Relaxed structures: Hf2SnS5Se

One point defect at a time was put into a sheet of Hf2SnS5Se: Se-on-S antisite (site 2 of 5); Hf vacancy (next to 6 S). The perfect cell has 27 atoms. Its lattice was held, and the atoms relaxed.

A sheet of Hf2SnS5Se, relaxed in HSE06:
27
Lattice="2.073 -10.8159 0 8.3739 7.2116 0 0 0 16.2245" pbc="T T F"
Se 8.332 -4.01 6.507
Se 7.641 -0.404 6.507
Se 6.95 3.201 6.507
S 2.841 -8.8 6.79
S 5.482 -6.425 6.835
S 2.15 -5.194 6.79
S 4.791 -2.819 6.835
S 1.459 -1.589 6.79
S 4.1 0.786 6.835
Hf 7.607 -6.018 8.115
Sn 10.445 -3.605 8.148
Hf 6.916 -2.412 8.115
Sn 9.754 0.001 8.148
Hf 6.225 1.193 8.115
Sn 9.063 3.606 8.148
Hf 4.191 -4.803 8.349
Hf 3.5 -1.198 8.349
Hf 2.809 2.407 8.349
S 6.348 -4.39 9.613
S 9.047 -2.004 9.564
S 5.657 -0.785 9.613
S 8.356 1.601 9.564
S 4.966 2.821 9.613
S 7.665 5.207 9.564
S 3.47 -6.81 9.715
S 2.779 -3.205 9.715
S 2.088 0.4 9.715

A sheet of Hf2SnS5Se, relaxed in PBEsol:
27
Lattice="2.0517 -10.7049 0 8.2906 7.1381 0 0 0 16.2245" pbc="T T F"
Se 8.237 -3.97 6.462
Se 7.553 -0.402 6.462
Se 6.869 3.166 6.462
S 2.851 -8.702 6.79
S 5.39 -6.366 6.844
S 2.167 -5.134 6.79
S 4.706 -2.797 6.844
S 1.483 -1.565 6.79
S 4.022 0.771 6.844
Hf 7.516 -5.958 8.065
Sn 10.336 -3.568 8.144
Hf 6.832 -2.39 8.065
Sn 9.652 0 8.144
Hf 6.148 1.178 8.065
Sn 8.968 3.569 8.144
Hf 4.164 -4.751 8.403
Hf 3.48 -1.183 8.403
Hf 2.796 2.386 8.403
S 6.323 -4.337 9.602
S 8.921 -1.99 9.567
S 5.639 -0.769 9.602
S 8.237 1.579 9.567
S 4.955 2.799 9.602
S 7.553 5.147 9.567
S 3.445 -6.738 9.757
S 2.762 -3.17 9.757
S 2.078 0.398 9.757

A neutral Se-on-S antisite (site 2 of 5) in a sheet of Hf2SnS5Se, 27-atom cell, relaxed in HSE06:
27
Lattice="2.073 -10.8159 0 8.3739 7.2116 0 0 0 16.2245" pbc="T T F"
Se 8.3 -4.019 6.498
Se 7.608 -0.407 6.498
Se 6.955 3.202 6.518
Se 2.863 -8.796 6.617
S 2.154 -5.174 6.794
S 4.783 -2.821 6.848
S 1.47 -1.607 6.794
S 5.484 -6.427 6.857
S 4.101 0.788 6.857
Hf 7.609 -6.012 8.118
Hf 6.91 -2.413 8.126
Sn 9.738 0.009 8.12
Hf 6.229 1.188 8.118
Sn 8.361 7.198 8.12
Sn 0.694 -3.605 8.161
Hf 4.19 -4.803 8.365
Hf 3.499 -1.198 8.365
Hf 2.842 2.414 8.403
S 9.049 -2.003 9.543
S 6.35 -4.39 9.626
S 5.659 -0.784 9.626
S 8.363 1.593 9.567
S 4.989 2.825 9.633
S 7.669 5.217 9.567
S 3.459 -6.817 9.714
S 2.78 -3.205 9.735
S 2.075 0.402 9.714

A neutral Se-on-S antisite (site 2 of 5) in a sheet of Hf2SnS5Se, 27-atom cell, relaxed in PBEsol:
27
Lattice="2.0517 -10.7049 0 8.2906 7.1381 0 0 0 16.2245" pbc="T T F"
Se 8.204 -3.977 6.455
Se 7.52 -0.408 6.455
Se 6.877 3.168 6.475
Se 2.878 -8.697 6.62
S 2.17 -5.112 6.796
S 1.494 -1.584 6.796
S 5.391 -6.366 6.864
S 4.701 -2.798 6.856
S 4.023 0.772 6.864
Hf 7.52 -5.953 8.068
Hf 6.826 -2.391 8.083
Sn 9.635 0.008 8.117
Hf 6.154 1.175 8.068
Sn 8.272 7.123 8.117
Sn 0.684 -3.568 8.163
Hf 4.163 -4.751 8.415
Hf 3.479 -1.183 8.415
Hf 2.828 2.392 8.452
S 8.926 -1.989 9.548
S 6.324 -4.339 9.615
S 5.639 -0.767 9.615
S 8.243 1.569 9.571
S 4.977 2.804 9.619
S 7.555 5.158 9.571
S 3.431 -6.746 9.753
S 2.764 -3.17 9.777
S 2.062 0.4 9.753

A neutral Se-on-S antisite (site 2 of 5) in a sheet of Hf2SnS5Se, 27-atom cell, relaxed in r2SCAN:
27
Lattice="2.0757 -10.8297 0 8.3857 7.221 0 0 0 16.2245" pbc="T T F"
Se 8.306 -4.025 6.501
Se 7.613 -0.409 6.501
Se 6.958 3.205 6.52
Se 2.873 -8.806 6.612
S 2.164 -5.179 6.79
S 4.791 -2.824 6.848
S 1.479 -1.608 6.79
S 5.492 -6.433 6.856
S 4.108 0.788 6.856
Hf 7.616 -6.02 8.114
Hf 6.916 -2.417 8.124
Sn 9.753 0.01 8.125
Hf 6.234 1.189 8.114
Sn 8.373 7.207 8.125
Sn 0.696 -3.609 8.165
Hf 4.199 -4.808 8.365
Hf 3.508 -1.2 8.365
Hf 2.85 2.417 8.401
S 6.357 -4.396 9.621
S 9.052 -2.008 9.552
S 5.665 -0.785 9.621
S 8.364 1.594 9.575
S 4.993 2.828 9.627
S 7.669 5.222 9.575
S 3.473 -6.825 9.713
S 2.794 -3.207 9.735
S 2.087 0.405 9.713

A neutral Hf vacancy (next to 6 S) in a sheet of Hf2SnS5Se, 27-atom cell, relaxed in HSE06:
26
Lattice="2.073 -10.8159 0 8.3739 7.2116 0 0 0 16.2245" pbc="T T F"
S 2.567 -8.852 6.281
Se 8.111 -4.184 6.582
Se 7.371 -0.324 6.582
S 2.149 -5.074 6.671
S 1.503 -1.701 6.671
Se 6.614 3.137 6.685
S 4.879 -2.803 6.792
S 5.192 -6.707 7.428
S 3.726 0.94 7.428
Sn 10.437 -3.561 7.721
Sn 9.763 -0.043 7.721
Sn 8.914 3.577 8.003
Hf 7.035 -2.389 8.219
Hf 4.171 -4.624 8.358
Hf 3.548 -1.372 8.358
Hf 6.196 1.237 8.56
Hf 5.523 4.746 8.56
S 3.927 -6.97 9.085
S 2.453 0.718 9.085
S 9.239 -1.967 9.386
S 8.575 1.505 9.472
S 7.833 5.378 9.472
S 6.271 -4.29 9.756
S 2.719 -3.217 9.763
S 5.622 -0.906 9.756
S 5.403 2.904 10.106

A neutral Hf vacancy (next to 6 S) in a sheet of Hf2SnS5Se, 27-atom cell, relaxed in PBEsol:
26
Lattice="2.0517 -10.7049 0 8.2906 7.1381 0 0 0 16.2245" pbc="T T F"
S 2.577 -8.755 6.266
S 2.16 -5.005 6.648
Se 8.026 -4.142 6.584
S 1.524 -1.687 6.648
Se 7.294 -0.321 6.584
Se 6.489 3.093 6.659
S 4.843 -2.771 6.77
S 5.123 -6.671 7.434
S 3.661 0.956 7.434
Sn 2.081 -10.656 7.746
Sn 1.413 -7.171 7.746
Sn 8.821 3.54 7.994
Hf 6.98 -2.362 8.233
Hf 4.153 -4.564 8.346
Hf 3.539 -1.36 8.346
Hf 7.509 -6 8.543
Hf 6.126 1.215 8.543
S 3.86 -6.909 9.1
S 2.4 0.71 9.1
S 9.132 -1.949 9.427
S 8.468 1.486 9.49
S 7.733 5.319 9.49
S 2.688 -3.184 9.748
S 6.202 -4.247 9.762
S 5.56 -0.898 9.762
S 5.353 2.876 10.099

A neutral Hf vacancy (next to 6 S) in a sheet of Hf2SnS5Se, 27-atom cell, relaxed in r2SCAN:
26
Lattice="2.0757 -10.8297 0 8.3857 7.221 0 0 0 16.2245" pbc="T T F"
S 2.572 -8.863 6.264
Se 8.128 -4.189 6.587
Se 7.387 -0.323 6.587
S 2.156 -5.077 6.66
S 1.51 -1.705 6.66
Se 6.614 3.139 6.691
S 4.89 -2.805 6.777
S 5.191 -6.724 7.438
S 3.721 0.947 7.438
Sn 2.086 -10.78 7.731
Sn 1.412 -7.262 7.731
Sn 8.942 3.585 8.017
Hf 7.054 -2.39 8.213
Hf 4.191 -4.625 8.339
Hf 3.568 -1.373 8.339
Hf 6.212 1.24 8.563
Hf 5.538 4.754 8.563
S 3.909 -6.971 9.094
S 2.438 0.702 9.094
S 9.241 -1.971 9.399
S 8.573 1.506 9.491
S 7.831 5.381 9.491
S 6.276 -4.296 9.745
S 2.725 -3.22 9.743
S 5.627 -0.908 9.745
S 5.385 2.903 10.1
